Relaxed structures: SnMoTe4

In SnMoTe4, every Mo atom was replaced by W or Re. Each began in the structure of SnMoTe4, and the atoms and the lattice relaxed within its symmetry.

SnMoTe4 (P2/m), unstable to distortion according to a learned potential, relaxed in r2SCAN (VASP):
{"group": "P2/m", "cell": {"a": 6.413, "b": 3.747, "c": 7.513, "beta": 94.11}, "sites": [["Mo", "1f", 0, 0.5, 0.5], ["Sn", "1a", 0, 0, 0], ["Te", "2m", 0.2516, 0, 0.3502], ["Te", "2n", 0.263, 0.5, 0.7973]]}

SnMoTe4 (P2/m), unstable to distortion according to a learned potential, relaxed in PBEsol (VASP):
{"group": "P2/m", "cell": {"a": 6.058, "b": 3.635, "c": 7.575, "beta": 95.48}, "sites": [["Mo", "1f", 0, 0.5, 0.5], ["Sn", "1a", 0, 0, 0], ["Te", "2m", 0.2653, 0, 0.3532], ["Te", "2n", 0.2809, 0.5, 0.7944]]}

SnWTe4 (P2/m), unstable to distortion according to a learned potential, relaxed in r2SCAN (VASP):
{"group": "P2/m", "cell": {"a": 6.542, "b": 3.753, "c": 7.515, "beta": 94.04}, "sites": [["Sn", "1a", 0, 0, 0], ["Te", "2m", 0.2464, 0, 0.3515], ["Te", "2n", 0.2593, 0.5, 0.7955], ["W", "1f", 0, 0.5, 0.5]]}

SnWTe4 (P2/m), unstable to distortion according to a learned potential, relaxed in PBEsol (VASP):
{"group": "P2/m", "cell": {"a": 6.111, "b": 3.667, "c": 7.565, "beta": 95.05}, "sites": [["Sn", "1a", 0, 0, 0], ["Te", "2m", 0.263, 0, 0.3536], ["Te", "2n", 0.2782, 0.5, 0.7933], ["W", "1f", 0, 0.5, 0.5]]}

SnReTe4 (P2/m), unstable to distortion according to a learned potential, relaxed in r2SCAN (VASP):
{"group": "P2/m", "cell": {"a": 6.297, "b": 3.657, "c": 7.614, "beta": 95.21}, "sites": [["Re", "1f", 0, 0.5, 0.5], ["Sn", "1a", 0, 0, 0], ["Te", "2m", 0.247, 0, 0.3521], ["Te", "2n", 0.2667, 0.5, 0.7915]]}

SnReTe4 (P2/m), unstable to distortion according to a learned potential, relaxed in PBEsol (VASP):
{"group": "P2/m", "cell": {"a": 5.971, "b": 3.582, "c": 7.666, "beta": 96.13}, "sites": [["Re", "1f", 0, 0.5, 0.5], ["Sn", "1a", 0, 0, 0], ["Te", "2m", 0.2599, 0, 0.3537], ["Te", "2n", 0.2819, 0.5, 0.789]]}
